Computed properties of V2WMoS8 (Imm2)

The starting structure is that of MoS2 (P6_3/mmc), with 1/2 of the Mo replaced by V and 1/4 of the Mo replaced by W in one ordered arrangement.

How was it computed?
VASP relaxed the cell in rev-vdW-DF2, with PBE PAW potentials (S, V_sv, Mo_sv, W_sv), a 500 eV cutoff, Gaussian smearing of 0.1 eV. That geometry also served for OFR2 (VASP) and the hybrid HSE06+D3(BJ) (VASP). A copy was also relaxed with r2SCAN+D3(BJ) (VASP).

Computing times, on virtual CPUs of a shared Intel Xeon server
Method | k-points | One run
rev-vdW-DF2 (VASP) | 10×10×10 | not given
OFR2 (VASP) | 10×10×10 | not given
r2SCAN+D3(BJ) (VASP) | 10×10×10 | not given
HSE06+D3(BJ) (VASP) | 5×5×5 | not given
PBEsol+DMFT (w2dynamics) | 12×12×12 | 15 min on 16 CPUs
One run is the wall time to compute the 12-atom cell from scratch, at fixed geometry with those k-points, plus any analysis of its bands, orbitals and charges, which differs between methods. DMFT's k-points and times are for primitive cells, which can have fewer atoms, and one run covers its bands and all the iterations of its loop.

The formation energy's elemental references include the S8 molecule. OFR2 is an orbital-free form of r2SCAN, made for metals, which takes the density's Laplacian in place of the kinetic energy density. The density of states is a broadened average over interpolated bands, and can be 20% or more from the value at the Fermi level itself. The spins were started parallel, and another order may lie lower.

Where are the atoms?
The crystal is orthorhombic, Imm2 (No. 44), with a = 3.165 Å, b = 24.194 Å, c = 5.482 Å. Its sites are S 4d (0, 0.1888, 1/3), 4d (0, 0.4350, 0.666), 4d (0, 0.3113, 0.333), 4d (0, 0.0650, 2/3); V 4d (0, 1/4, 0.667); Mo 2a (0, 0, 0.332); W 2b (0, 1/2, 0.334).

What does the calculation predict?
Property | rev-vdW-DF2 | OFR2 | r2SCAN+D3(BJ) | HSE06+D3(BJ)
Formation energy (eV/atom) | −1.024 | n/a | −1.061 | n/a
Spin moment per atom (μB) | 0.12 | 0.15 | 0.16 | 0.17
Volume per atom (Å³) | 17.49 | n/a | 17.67 | n/a
Density of states within 0.4 eV of E_F (states/eV per atom) | 0.31 | 0.21 | 0.17 | n/a

It has no band gap in rev-vdW-DF2, and the states at the Fermi level are mainly V d. Dynamical mean-field theory (PBEsol+DMFT in w2dynamics; U = 4.9 eV and J = 0.64 eV on V d; a static U of 3 eV on S p) describes the paramagnet at 600 K. Such results depend on U and J, and some true Mott insulators stay metals. The paramagnet is a metal whose quasiparticles are damped, so its mass enhancement is rough. It has a mass enhancement of 1.5 and no large unscreened d moment.